Crystal record: Ga5PAs2Sb2 (R3m)

The starting structure is that of GaAs (F-43m), with 2/5 of the As replaced by Sb and 1/5 of the As replaced by P in one ordered arrangement.

How was it computed?
The geometry is from PBE (Quantum ESPRESSO, 50 Ry cutoff) under symmetry constraints. Values from the machine-learned potential PET-OMAD-S follow a separate relaxation.

Computing times, on virtual CPUs of a shared server
Method | k-points | One run
PBE (Quantum ESPRESSO) | 9×9×9 | 9.7 min on 16 CPUs
PET-OMAD-S | n/a | under 1 s on 1 CPU
One run is the wall time to compute the 10-atom cell from scratch, at fixed geometry with those k-points, plus any analysis of its bands, orbitals and charges, which differs between methods.

The density of states is a broadened average over interpolated bands, and can be 20% or more from the value at the Fermi level itself. The orbitals' densities at the program's own Fermi level add up to more than the PBE density of states. Two such values in three are over 10% too low, and some by half. The formation energy's elemental references include orthorhombic P.

Where are the atoms?
The crystal is trigonal (R3m). Its primitive cell in extended XYZ format, in Å:
10
Lattice="2.0816 3.6054 0 -2.0816 3.6054 0 0 -2.4036 17.025" pbc="T T T"
P 0 2.404 11.071
Ga 0 0 0.116
Ga 0 2.404 13.452
Ga 0 0 10.371
Ga 0 4.807 6.68
Ga 0 2.404 3.408
As 0 4.807 4.199
As 0 2.404 0.912
Sb 0 4.807 14.462
Sb 0 0 7.685

What does the calculation predict?
Property | Method and value
Formation energy (eV/atom) | PBE gives −0.240, PET-OMAD-S gives −0.210
Volume per atom (Å³) | PBE gives 25.55, PET-OMAD-S gives 24.39
Bulk modulus (GPa) | PET-OMAD-S gives 58
Density of states at E_F (states/eV per atom) | PBE gives 0.03
Highest phonon at Γ (cm⁻¹) | PET-OMAD-S gives 342

It has no band gap in PBE.

What is known of its stability?
At 0 K, local-orbital PBE in the program CP2K finds no imaginary vibration at the zone centre.